Relaxed structures: CuPN2

Biaxial strain was applied to CuPN2 in the (001) plane. Positive strain is tensile. The atoms and the rest of the lattice relaxed, so that the only stress is the imposed one.

CuPN2 (I-42d), relaxed in MS0 (VASP):
{"group": "I-42d", "cell": {"a": 4.448, "c": 7.686}, "sites": [["Cu", "4a", 0, 0, 0], ["N", "8d", 0.1659, 0.75, 0.625], ["P", "4b", 0, 0, 0.5]]}

CuPN2 (I-42d), -2.4% biaxial strain in the (001) plane, relaxed in HSE06 (VASP):
{"group": "I-42d", "cell": {"a": 4.375, "c": 7.808}, "sites": [["Cu", "4a", 0, 0, 0], ["N", "8d", 0.1644, 0.75, 0.625], ["P", "4b", 0, 0, 0.5]]}

CuPN2 (I-42d), -2.4% biaxial strain in the (001) plane, relaxed in PBEsol (GPAW):
{"group": "I-42d", "cell": {"a": 4.326, "c": 7.967}, "sites": [["Cu", "4a", 0, 0, 0], ["N", "8d", 0.1754, 0.75, 0.625], ["P", "4b", 0, 0, 0.5]]}

CuPN2 (I-42d), -2.4% biaxial strain in the (001) plane, relaxed in r2SCAN (VASP):
{"group": "I-42d", "cell": {"a": 4.353, "c": 7.856}, "sites": [["Cu", "4a", 0, 0, 0], ["N", "8d", 0.1683, 0.75, 0.625], ["P", "4b", 0, 0, 0.5]]}

CuPN2 (I-42d), -1.2% biaxial strain in the (001) plane, relaxed in HSE06 (VASP):
{"group": "I-42d", "cell": {"a": 4.429, "c": 7.715}, "sites": [["Cu", "4a", 0, 0, 0], ["N", "8d", 0.1624, 0.75, 0.625], ["P", "4b", 0, 0, 0.5]]}

CuPN2 (I-42d), -1.2% biaxial strain in the (001) plane, relaxed in PBEsol (GPAW):
{"group": "I-42d", "cell": {"a": 4.38, "c": 7.87}, "sites": [["Cu", "4a", 0, 0, 0], ["N", "8d", 0.1737, 0.75, 0.625], ["P", "4b", 0, 0, 0.5]]}

CuPN2 (I-42d), -1.2% biaxial strain in the (001) plane, relaxed in r2SCAN (VASP):
{"group": "I-42d", "cell": {"a": 4.407, "c": 7.763}, "sites": [["Cu", "4a", 0, 0, 0], ["N", "8d", 0.1664, 0.75, 0.625], ["P", "4b", 0, 0, 0.5]]}

CuPN2 (I-42d), +1.2% biaxial strain in the (001) plane, relaxed in HSE06 (VASP):
{"group": "I-42d", "cell": {"a": 4.536, "c": 7.528}, "sites": [["Cu", "4a", 0, 0, 0], ["N", "8d", 0.1583, 0.75, 0.625], ["P", "4b", 0, 0, 0.5]]}

CuPN2 (I-42d), +1.2% biaxial strain in the (001) plane, relaxed in PBEsol (GPAW):
{"group": "I-42d", "cell": {"a": 4.486, "c": 7.675}, "sites": [["Cu", "4a", 0, 0, 0], ["N", "8d", 0.1703, 0.75, 0.625], ["P", "4b", 0, 0, 0.5]]}

CuPN2 (I-42d), +1.2% biaxial strain in the (001) plane, relaxed in r2SCAN (VASP):
{"group": "I-42d", "cell": {"a": 4.514, "c": 7.578}, "sites": [["Cu", "4a", 0, 0, 0], ["N", "8d", 0.1624, 0.75, 0.625], ["P", "4b", 0, 0, 0.5]]}

CuPN2 (I-42d), +2.4% biaxial strain in the (001) plane, relaxed in HSE06 (VASP):
{"group": "I-42d", "cell": {"a": 4.59, "c": 7.435}, "sites": [["Cu", "4a", 0, 0, 0], ["N", "8d", 0.1562, 0.75, 0.625], ["P", "4b", 0, 0, 0.5]]}

CuPN2 (I-42d), +2.4% biaxial strain in the (001) plane, relaxed in PBEsol (GPAW):
{"group": "I-42d", "cell": {"a": 4.539, "c": 7.577}, "sites": [["Cu", "4a", 0, 0, 0], ["N", "8d", 0.1684, 0.75, 0.625], ["P", "4b", 0, 0, 0.5]]}

CuPN2 (I-42d), +2.4% biaxial strain in the (001) plane, relaxed in r2SCAN (VASP):
{"group": "I-42d", "cell": {"a": 4.567, "c": 7.485}, "sites": [["Cu", "4a", 0, 0, 0], ["N", "8d", 0.1603, 0.75, 0.625], ["P", "4b", 0, 0, 0.5]]}

CuPN2 (I-42d), +2.4% biaxial strain in the (001) plane, relaxed in LDA (VASP):
{"group": "I-42d", "cell": {"a": 4.477, "c": 7.553}, "sites": [["Cu", "4a", 0, 0, 0], ["N", "8d", 0.1705, 0.75, 0.625], ["P", "4b", 0, 0, 0.5]]}

CuPN2 (I-42d), +2.4% biaxial strain in the (001) plane, relaxed in MS0 (VASP):
{"group": "I-42d", "cell": {"a": 4.555, "c": 7.51}, "sites": [["Cu", "4a", 0, 0, 0], ["N", "8d", 0.1618, 0.75, 0.625], ["P", "4b", 0, 0, 0.5]]}

CuPN2 (I-42d), +2.4% biaxial strain in the (001) plane, other dimensions held, relaxed in HSE06 (VASP):
{"group": "I-42d", "cell": {"a": 4.59, "c": 7.622}, "sites": [["Cu", "4a", 0, 0, 0], ["N", "8d", 0.1544, 0.75, 0.625], ["P", "4b", 0, 0, 0.5]]}

CuPN2 (I-42d), +2.4% biaxial strain in the (001) plane, other dimensions held, relaxed in PBEsol (GPAW):
{"group": "I-42d", "cell": {"a": 4.539, "c": 7.772}, "sites": [["Cu", "4a", 0, 0, 0], ["N", "8d", 0.1671, 0.75, 0.625], ["P", "4b", 0, 0, 0.5]]}

CuPN2 (I-42d), +2.4% biaxial strain in the (001) plane, other dimensions held, relaxed in r2SCAN (VASP):
{"group": "I-42d", "cell": {"a": 4.567, "c": 7.671}, "sites": [["Cu", "4a", 0, 0, 0], ["N", "8d", 0.1589, 0.75, 0.625], ["P", "4b", 0, 0, 0.5]]}
